Relaxed structures: Al6P2As3Sb

One point defect at a time was put into Al6P2As3Sb: Al vacancy (site 6 of 6); P vacancy (site 2 of 2); As vacancy (site 2 of 3). The perfect cell has 24 atoms. Its lattice was held, and the atoms relaxed.

Al6P2As3Sb (Pmm2), relaxed in r2SCAN:
{"group": "Pmm2", "cell": {"a": 4.028, "b": 4.028, "c": 17.06}, "sites": [["Al", "1a", 0, 0, 0.3488], ["Al", "1a", 0, 0, 0.669], ["Al", "1a", 0, 0, 0.989], ["Al", "1d", 0.5, 0.5, 0.1552], ["Al", "1d", 0.5, 0.5, 0.5147], ["Al", "1d", 0.5, 0.5, 0.8233], ["As", "1b", 0, 0.5, 0.9061], ["As", "1c", 0.5, 0, 0.0721], ["As", "1c", 0.5, 0, 0.4318], ["P", "1b", 0, 0.5, 0.5919], ["P", "1c", 0.5, 0, 0.7461], ["Sb", "1b", 0, 0.5, 0.252]]}

Al6P2As3Sb (Pmm2), relaxed in r2SCAN+D3(BJ)-ATM:
{"group": "Pmm2", "cell": {"a": 4.015, "b": 4.015, "c": 16.977}, "sites": [["Al", "1b", 0, 0.5, 0.0111], ["Al", "1b", 0, 0.5, 0.331], ["Al", "1b", 0, 0.5, 0.6511], ["Al", "1c", 0.5, 0, 0.1767], ["Al", "1c", 0.5, 0, 0.4852], ["Al", "1c", 0.5, 0, 0.8449], ["As", "1a", 0, 0, 0.5681], ["As", "1a", 0, 0, 0.928], ["As", "1d", 0.5, 0.5, 0.0939], ["P", "1a", 0, 0, 0.2539], ["P", "1d", 0.5, 0.5, 0.408], ["Sb", "1d", 0.5, 0.5, 0.748]]}

A neutral Al vacancy (site 6 of 6) in Al6P2As3Sb (Pmm2), 24-atom cell, spin-polarized, relaxed in r2SCAN:
23
Lattice="-4.0279 -4.0279 0 4.0279 -4.0279 0 0 -4.0279 17.0595" pbc="T T T"
Al 0 -8.056 0.092
Al 0 -4.028 0.092
As -2.014 -4.028 1.546
As 2.014 -4.028 1.546
Al -2.014 -6.042 2.962
Al 2.014 -6.042 2.961
P 0.003 -6.042 4.303
P -0.003 -2.014 4.303
Al 0 -8.056 5.622
Al 0 -4.028 5.622
P -2.014 -4.045 6.96
P 2.014 -4.011 6.96
Al 2.014 -6.042 8.24
Al -2.014 -6.042 8.321
As -0.053 -10.07 9.719
As 0.053 -6.042 9.719
Al 0 -8.056 11.147
Al 0 -4.028 11.147
Sb 2.014 -8.523 12.9
Sb -2.014 -7.589 12.9
Al 2.014 -6.042 14.73
As 0.166 -10.07 15.728
As -0.166 -6.042 15.728

A neutral Al vacancy (site 6 of 6) in Al6P2As3Sb (Pmm2), 24-atom cell, spin-polarized, relaxed in PBEsol:
23
Lattice="-4.0233 -4.0233 0 4.0233 -4.0233 0 0 -4.0233 17.0205" pbc="T T T"
Al 0 -8.047 0.046
Al 0 -4.023 0.046
As -2.012 -4.029 1.506
As 2.012 -4.017 1.506
Al -2.012 -6.035 2.944
Al 2.012 -6.035 2.931
P 0.005 -6.035 4.283
P -0.005 -2.012 4.283
Al 0 -8.047 5.61
Al 0 -4.023 5.61
P -2.012 -4.04 6.953
P 2.012 -4.007 6.953
Al 2.012 -6.035 8.243
Al -2.012 -6.035 8.32
As -0.047 -10.058 9.733
As 0.047 -6.035 9.733
Al 0 -8.047 11.175
Al 0 -4.023 11.175
Sb 2.012 -8.494 12.95
Sb -2.012 -7.599 12.95
Al 2.012 -6.035 14.661
As 0.221 -10.058 15.618
As -0.221 -6.035 15.618

A neutral Al vacancy (site 6 of 6) in Al6P2As3Sb (Pmm2), 24-atom cell, spin-polarized, relaxed in r2SCAN+D3(BJ)-ATM:
23
Lattice="-4.0155 -4.0155 0 4.0155 -4.0155 0 0 -4.0155 16.9774" pbc="T T T"
Al 0 -8.031 0.081
Al 0 -4.015 0.081
As -2.008 -4.016 1.531
As 2.008 -4.015 1.531
Al -2.008 -6.023 2.945
Al 2.008 -6.023 2.941
P 0.003 -6.023 4.28
P -0.003 -2.008 4.28
Al 0 -8.031 5.595
Al 0 -4.015 5.595
P -2.008 -4.033 6.928
P 2.008 -3.998 6.928
Al 2.008 -6.023 8.203
Al -2.008 -6.023 8.287
As -0.054 -10.039 9.68
As 0.054 -6.023 9.68
Al 0 -8.031 11.104
Al 0 -4.015 11.104
Sb 2.008 -8.496 12.855
Sb -2.008 -7.566 12.855
Al 2.008 -6.023 14.65
As 0.174 -10.039 15.637
As -0.174 -6.023 15.637

A neutral P vacancy (site 2 of 2) in Al6P2As3Sb (Pmm2), 24-atom cell, relaxed in r2SCAN:
23
Lattice="-4.0279 -4.0279 0 4.0279 -4.0279 0 0 -4.0279 17.0595" pbc="T T T"
Al -0.049 -8.053 0.22
Al -0.047 -4.025 0.242
As -2.092 -4.025 1.678
As 1.958 -4.025 1.681
Al -2.152 -6.035 3.117
Al 1.876 -6.044 3.117
P -0.148 -5.929 4.489
P -0.148 -2.122 4.489
Al -0.592 -8.053 5.343
Al -0.462 -4.025 6.248
P 1.859 -4.025 7.012
Al 2.28 -6.118 8.112
Al -1.748 -5.961 8.112
As 0.242 -10.009 9.591
As 0.242 -6.098 9.591
Al 0.178 -4.025 10.984
Al 0.128 -8.053 11.088
Sb -1.912 -8.053 12.739
Sb 2.171 -8.053 12.707
Al 2.045 -6.051 14.397
Al -1.983 -6.028 14.397
As 0.012 -10.059 15.851
As 0.012 -6.048 15.851

A neutral P vacancy (site 2 of 2) in Al6P2As3Sb (Pmm2), 24-atom cell, relaxed in PBEsol:
23
Lattice="-4.0233 -4.0233 0 4.0233 -4.0233 0 0 -4.0233 17.0205" pbc="T T T"
Al -0.042 -8.044 0.226
Al -0.043 -4.021 0.256
As -2.085 -4.021 1.694
As 1.968 -4.021 1.694
Al -2.139 -6.031 3.136
Al 1.884 -6.034 3.136
P -0.136 -5.906 4.506
P -0.136 -2.136 4.506
Al -0.592 -8.044 5.338
Al -0.476 -4.021 6.235
P 1.836 -4.021 6.999
Al 2.27 -6.132 8.062
Al -1.753 -5.933 8.062
As 0.237 -9.991 9.544
As 0.237 -6.097 9.544
Al 0.18 -4.021 10.931
Al 0.115 -8.044 11.055
Sb -1.921 -8.044 12.706
Sb 2.172 -8.044 12.659
Al 2.042 -6.05 14.36
Al -1.981 -6.015 14.36
As 0.014 -10.044 15.817
As 0.014 -6.044 15.817

A neutral P vacancy (site 2 of 2) in Al6P2As3Sb (Pmm2), 24-atom cell, relaxed in r2SCAN+D3(BJ)-ATM:
23
Lattice="-4.0155 -4.0155 0 4.0155 -4.0155 0 0 -4.0155 16.9774" pbc="T T T"
Al -0.045 -8.028 0.221
Al -0.045 -4.013 0.245
As -2.083 -4.013 1.676
As 1.957 -4.013 1.676
Al -2.14 -6.018 3.109
Al 1.876 -6.024 3.109
P -0.141 -5.908 4.475
P -0.141 -2.118 4.475
Al -0.581 -8.028 5.325
Al -0.467 -4.013 6.217
P 1.848 -4.013 6.978
Al 2.266 -6.107 8.063
Al -1.749 -5.935 8.063
As 0.235 -9.976 9.537
As 0.235 -6.081 9.537
Al 0.176 -4.013 10.923
Al 0.121 -8.028 11.031
Sb 2.163 -8.028 12.64
Sb -1.91 -8.028 12.677
Al -1.977 -6.007 14.328
Al 2.039 -6.034 14.328
As 0.013 -10.027 15.776
As 0.013 -6.03 15.776

A neutral As vacancy (site 2 of 3) in Al6P2As3Sb (Pmm2), 24-atom cell, relaxed in r2SCAN:
23
Lattice="-4.0279 -4.0279 0 4.0279 -4.0279 0 0 -4.0279 17.0595" pbc="T T T"
Al 0 -8.08 0.15
Al 0 -4.003 0.15
As -2.014 -4.028 1.601
As 2.014 -4.028 1.601
Al -2.001 -6.042 3.048
Al 2.001 -6.042 3.048
P 0 -6.042 4.422
P 0 -2.014 4.386
Al 0 -8.082 5.755
Al 0 -4.002 5.755
P -2.014 -4.028 7.114
P 2.014 -4.028 7.114
Al -1.983 -6.042 8.475
Al 1.983 -6.042 8.475
As 0 -10.07 9.809
Al 0 -7.8 10.883
Al 0 -4.284 10.883
Sb -2.014 -8.056 12.593
Sb 2.014 -8.056 12.593
Al -2.073 -6.042 14.299
Al 2.073 -6.042 14.299
As 0 -6.042 15.715
As 0 -10.07 15.8

A neutral As vacancy (site 2 of 3) in Al6P2As3Sb (Pmm2), 24-atom cell, relaxed in PBEsol:
23
Lattice="-4.0233 -4.0233 0 4.0233 -4.0233 0 0 -4.0233 17.0205" pbc="T T T"
Al 0 -3.987 0.141
Al 0 -0.036 0.141
As -2.012 -4.023 1.601
As 2.012 -4.023 1.601
Al -1.994 -6.035 3.057
Al 1.994 -6.035 3.057
P 0 -6.035 4.441
P 0 -2.012 4.392
Al 0 -8.077 5.772
Al 0 -3.992 5.772
P -2.012 -4.023 7.133
P 2.012 -4.023 7.133
Al -1.971 -6.035 8.496
Al 1.971 -6.035 8.496
As 0 -10.058 9.835
Al 0 -7.711 10.794
Al 0 -4.359 10.794
Sb -2.012 -8.047 12.517
Sb 2.012 -8.047 12.517
Al -2.09 -6.035 14.234
Al 2.09 -6.035 14.234
As 0 -6.035 15.639
As 0 -10.058 15.762

A neutral As vacancy (site 2 of 3) in Al6P2As3Sb (Pmm2), 24-atom cell, relaxed in r2SCAN+D3(BJ)-ATM:
23
Lattice="-4.0155 -4.0155 0 4.0155 -4.0155 0 0 -4.0155 16.9774" pbc="T T T"
Al 0 -8.058 0.147
Al 0 -3.988 0.147
As -2.008 -4.015 1.594
As 2.008 -4.015 1.594
Al -1.994 -6.023 3.037
Al 1.994 -6.023 3.037
P 0 -6.023 4.409
P 0 -2.008 4.368
Al 0 -8.059 5.736
Al 0 -3.987 5.736
P -2.008 -4.015 7.091
P 2.008 -4.015 7.091
Al -1.967 -6.023 8.45
Al 1.967 -6.023 8.45
As 0 -10.039 9.769
Al 0 -7.756 10.81
Al 0 -4.29 10.81
Sb -2.008 -8.031 12.52
Sb 2.008 -8.031 12.52
Al -2.072 -6.023 14.222
Al 2.072 -6.023 14.222
As 0 -6.023 15.629
As 0 -10.039 15.723
